Relaxed structures: BSi2As

Superlattices of BSi2As and BGe2As were built with (001) interfaces. Each has n planes of Si and then n of Ge, and n was varied. Indices refer to the conventional cell of the ordered crystal (I-42d). Each stands free: its atoms and lattice relaxed, so the two kinds of layer share one in-plane lattice. The two pure crystals are given unstrained, in the same structure.

BSi2As (I-42d), relaxed in HSE06 (VASP):
{"group": "I-42d", "cell": {"a": 5.071, "c": 10.022}, "sites": [["As", "4b", 0, 0, 0.5], ["B", "4a", 0, 0, 0], ["Si", "8d", 0.188, 0.75, 0.125]]}

BSi2As (I-42d), relaxed in PBEsol (GPAW):
{"group": "I-42d", "cell": {"a": 5.08, "c": 10.034}, "sites": [["As", "4b", 0, 0, 0.5], ["B", "4a", 0, 0, 0], ["Si", "8d", 0.1859, 0.75, 0.125]]}

BSiGeAs (I212121), 1 + 1 superlattice, relaxed in PBEsol (GPAW):
{"group": "I2_12_12_1", "cell": {"a": 5.159, "b": 5.171, "c": 10.186}, "sites": [["As", "4c", 0, 0.25, 0.8786], ["B", "4c", 0, 0.25, 0.3802], ["Ge", "4a", 0.1854, 0, 0.25], ["Si", "4b", 0.25, 0.4378, 0.5]]}

BSiGeAs (I212121), 1 + 1 superlattice, relaxed in r2SCAN (VASP):
{"group": "I2_12_12_1", "cell": {"a": 5.163, "b": 5.173, "c": 10.199}, "sites": [["As", "4c", 0, 0.25, 0.8783], ["B", "4c", 0, 0.25, 0.3802], ["Ge", "4a", 0.1868, 0, 0.25], ["Si", "4b", 0.25, 0.4401, 0.5]]}

BSiGeAs (P-4), 2 + 2 superlattice, relaxed in PBEsol (GPAW):
{"group": "P-4", "cell": {"a": 5.163, "c": 10.193}, "sites": [["As", "1b", 0, 0, 0.5], ["As", "1c", 0.5, 0.5, 0], ["As", "2g", 0, 0.5, 0.7563], ["B", "1a", 0, 0, 0], ["B", "1d", 0.5, 0.5, 0.5], ["B", "2g", 0, 0.5, 0.2406], ["Ge", "4h", 0.2486, 0.3148, 0.3715], ["Si", "4h", 0.1877, 0.7515, 0.1215]]}

BSiGeAs (P-4), 2 + 2 superlattice, relaxed in r2SCAN (VASP):
{"group": "P-4", "cell": {"a": 5.166, "c": 10.206}, "sites": [["As", "1b", 0, 0, 0.5], ["As", "1c", 0.5, 0.5, 0], ["As", "2g", 0, 0.5, 0.7557], ["B", "1a", 0, 0, 0], ["B", "1d", 0.5, 0.5, 0.5], ["B", "2g", 0, 0.5, 0.2408], ["Ge", "4h", 0.2484, 0.3134, 0.3717], ["Si", "4h", 0.19, 0.7516, 0.1217]]}

BGe2As (I-42d), relaxed in PBEsol (GPAW):
{"group": "I-42d", "cell": {"a": 5.244, "c": 10.365}, "sites": [["As", "4b", 0, 0, 0.5], ["B", "4a", 0, 0, 0], ["Ge", "8d", 0.1871, 0.75, 0.125]]}

BGe2As (I-42d), relaxed in r2SCAN (VASP):
{"group": "I-42d", "cell": {"a": 5.248, "c": 10.373}, "sites": [["As", "4b", 0, 0, 0.5], ["B", "4a", 0, 0, 0], ["Ge", "8d", 0.1886, 0.75, 0.125]]}
